Relaxed structures: NbCo

In NbCo, a fraction x of the Co atoms was replaced by Ir. Every composition used one cell of 8 atoms with 4 of these sites, and the atoms and the lattice relaxed.

NbCo (Pnma), relaxed in r2SCAN (VASP):
{"group": "Pnma", "cell": {"a": 5.651, "b": 3.98, "c": 5.024}, "sites": [["Co", "4c", 0.0486, 0.25, 0.6569], ["Nb", "4c", 0.1733, 0.25, 0.1376]]}

NbCo (Pnma), relaxed in PBEsol (VASP):
{"group": "Pnma", "cell": {"a": 5.623, "b": 3.958, "c": 4.981}, "sites": [["Co", "4c", 0.0479, 0.25, 0.6552], ["Nb", "4c", 0.1727, 0.25, 0.1371]]}

Nb4Co3Ir (Pm), relaxed in PBEsol (VASP) (doubtful: it relaxed to a cell whose proportions differ from the given one's by over 8%):
{"group": "Pm", "cell": {"a": 5.188, "b": 4.187, "c": 5.31, "beta": 91.07}, "sites": [["Co", "1a", 0.1382, 0, 0.5658], ["Co", "1b", 0.648, 0.5, 0.9303], ["Co", "1b", 0.8613, 0.5, 0.4396], ["Ir", "1a", 0.3588, 0, 0.0609], ["Nb", "1a", 0.6276, 0, 0.6515], ["Nb", "1a", 0.8712, 0, 0.1685], ["Nb", "1b", 0.1124, 0.5, 0.8336], ["Nb", "1b", 0.3825, 0.5, 0.3498]]}

Nb2CoIr (Pmn21), relaxed in PBEsol (VASP):
{"group": "Pmn2_1", "cell": {"a": 4.329, "b": 5.17, "c": 5.333}, "sites": [["Co", "2a", 0, 0.3314, 0.8626], ["Ir", "2a", 0, 0.8185, 0.6325], ["Nb", "2a", 0, 0.3944, 0.3852], ["Nb", "2a", 0, 0.8987, 0.1197]]}

Nb4CoIr3 (Pm), relaxed in PBEsol (VASP):
{"group": "Pm", "cell": {"a": 5.124, "b": 4.407, "c": 5.452, "beta": 90.56}, "sites": [["Co", "1a", 0.0783, 0, 0.6343], ["Ir", "1a", 0.5767, 0, 0.8633], ["Ir", "1b", 0.4176, 0.5, 0.1361], ["Ir", "1b", 0.9258, 0.5, 0.3721], ["Nb", "1a", 0.1325, 0, 0.1056], ["Nb", "1a", 0.6477, 0, 0.3884], ["Nb", "1b", 0.3571, 0.5, 0.6222], ["Nb", "1b", 0.8643, 0.5, 0.8782]]}

NbIr (Pnma), relaxed in r2SCAN (VASP):
{"group": "Pnma", "cell": {"a": 5.191, "b": 4.487, "c": 5.558}, "sites": [["Ir", "4c", 0.0806, 0.25, 0.6335], ["Nb", "4c", 0.1396, 0.25, 0.1146]]}

NbIr (Pnma), relaxed in PBEsol (VASP):
{"group": "Pnma", "cell": {"a": 5.082, "b": 4.474, "c": 5.552}, "sites": [["Ir", "4c", 0.0834, 0.25, 0.6309], ["Nb", "4c", 0.1314, 0.25, 0.1148]]}
